Relaxed structures: ZrI2Cl

In ZrI2Cl, a fraction x of the Cl atoms was replaced by Br. Every composition used one cell of 16 atoms with 4 of these sites, and the atoms and the lattice relaxed.

ZrI2Cl (Amm2), relaxed in HSE06+D3 (VASP):
{"group": "Amm2", "cell": {"a": 6.445, "b": 12.575, "c": 7.533}, "sites": [["Cl", "4e", 0.5, 0.1388, 0.8576], ["I", "2a", 0, 0, 0.685], ["I", "2b", 0.5, 0, 0.3248], ["I", "4d", 0, 0.1658, 0.1424], ["Zr", "4c", 0.271, 0, 0.9997]]}

ZrI2Cl (Amm2), relaxed in rev-vdW-DF2 (VASP):
{"group": "Amm2", "cell": {"a": 6.315, "b": 12.209, "c": 7.262}, "sites": [["Cl", "4e", 0.5, 0.1428, 0.1487], ["I", "2a", 0, 0, 0.3357], ["I", "2b", 0.5, 0, 0.6627], ["I", "4d", 0, 0.1744, 0.8465], ["Zr", "4c", 0.2555, 0, 0.0009]]}

Zr4I8BrCl3 (Cm), relaxed in rev-vdW-DF2 (VASP):
{"group": "Cm", "cell": {"a": 14.217, "b": 12.665, "c": 7.26, "beta": 120.62}, "sites": [["Br", "2a", 0.4066, 0.5, 0.3163], ["Cl", "2a", 0.1041, 0, 0.9982], ["Cl", "2a", 0.1099, 0.5, 0.0094], ["Cl", "2a", 0.3897, 0, 0.2883], ["I", "2a", 0.2469, 0, 0.6586], ["I", "2a", 0.2513, 0.5, 0.6655], ["I", "4b", 0.0755, 0.2522, 0.6718], ["I", "4b", 0.2479, 0.2486, 0.3334], ["I", "4b", 0.4229, 0.2474, 0.0167], ["Zr", "4b", 0.248, 0.1222, 0.9978], ["Zr", "4b", 0.2514, 0.3769, 0.0029]]}

Zr4I8BrCl3 (Cm), relaxed in r2SCAN+D3(BJ) (VASP):
{"group": "Cm", "cell": {"a": 14.342, "b": 12.86, "c": 7.308, "beta": 120.63}, "sites": [["Br", "2a", 0.4057, 0.5, 0.3158], ["Cl", "2a", 0.1047, 0, 0.9984], ["Cl", "2a", 0.1103, 0.5, 0.0091], ["Cl", "2a", 0.3893, 0, 0.288], ["I", "2a", 0.2469, 0, 0.6589], ["I", "2a", 0.2504, 0.5, 0.6655], ["I", "4b", 0.0793, 0.252, 0.6808], ["I", "4b", 0.2481, 0.2486, 0.3247], ["I", "4b", 0.4192, 0.2476, 0.0182], ["Zr", "4b", 0.2482, 0.1158, 0.9969], ["Zr", "4b", 0.2515, 0.3833, 0.0023]]}

Zr2I4BrCl (Pm), relaxed in HSE06+D3 (VASP):
{"group": "Pm", "cell": {"a": 7.342, "b": 6.488, "c": 7.359, "beta": 118.44}, "sites": [["Br", "1b", 0.9955, 0.5, 0.6977], ["Cl", "1b", 0.7215, 0.5, 0.9999], ["I", "1a", 0.3108, 0, 0.9857], ["I", "1a", 0.6821, 0, 0.6899], ["I", "1a", 0.9776, 0, 0.3083], ["I", "1b", 0.3228, 0.5, 0.3266], ["Zr", "2c", 0.9996, 0.2706, 0.0006]]}

Zr2I4BrCl (Pm), relaxed in rev-vdW-DF2 (VASP):
{"group": "Pm", "cell": {"a": 7.114, "b": 6.352, "c": 7.124, "beta": 118.71}, "sites": [["Br", "1b", 0.9942, 0.5, 0.6864], ["Cl", "1b", 0.7118, 0.5, 0.9981], ["I", "1a", 0.3306, 0, 0.9879], ["I", "1a", 0.661, 0, 0.669], ["I", "1a", 0.9791, 0, 0.3286], ["I", "1b", 0.3345, 0.5, 0.3392], ["Zr", "2c", 0.9991, 0.2542, 0]]}

Zr4I8Br3Cl (Cm), relaxed in rev-vdW-DF2 (VASP):
{"group": "Cm", "cell": {"a": 14.252, "b": 12.741, "c": 7.256, "beta": 120.59}, "sites": [["Br", "2a", 0.0934, 0, 0], ["Br", "2a", 0.4018, 0, 0.3122], ["Br", "2a", 0.4065, 0.5, 0.3119], ["Cl", "2a", 0.1092, 0.5, 0.0035], ["I", "2a", 0.2472, 0, 0.6622], ["I", "2a", 0.2502, 0.5, 0.6623], ["I", "4b", 0.0766, 0.2521, 0.6699], ["I", "4b", 0.248, 0.2516, 0.3327], ["I", "4b", 0.4216, 0.2483, 0.0121], ["Zr", "4b", 0.2485, 0.1238, 0.9996], ["Zr", "4b", 0.2511, 0.3772, 0.0004]]}

ZrI2Br (Amm2), relaxed in HSE06+D3 (VASP):
{"group": "Amm2", "cell": {"a": 6.532, "b": 12.683, "c": 7.516}, "sites": [["Br", "4e", 0.5, 0.1494, 0.8499], ["I", "2a", 0, 0, 0.6872], ["I", "2b", 0.5, 0, 0.3245], ["I", "4d", 0, 0.1622, 0.1485], ["Zr", "4c", 0.2702, 0, 0.0005]]}

ZrI2Br (Amm2), relaxed in rev-vdW-DF2 (VASP):
{"group": "Amm2", "cell": {"a": 6.39, "b": 12.278, "c": 7.255}, "sites": [["Br", "4e", 0.5, 0.1545, 0.8441], ["I", "2a", 0, 0, 0.6656], ["I", "2b", 0.5, 0, 0.3361], ["I", "4d", 0, 0.172, 0.1598], ["Zr", "4c", 0.2527, 0, 0]]}

ZrI2Br (Amm2), relaxed in r2SCAN+D3(BJ) (VASP):
{"group": "Amm2", "cell": {"a": 6.498, "b": 12.371, "c": 7.303}, "sites": [["Br", "4e", 0.5, 0.154, 0.1559], ["I", "2a", 0, 0, 0.325], ["I", "2b", 0.5, 0, 0.6642], ["I", "4d", 0, 0.1678, 0.8455], ["Zr", "4c", 0.2671, 0, 0.9993]]}
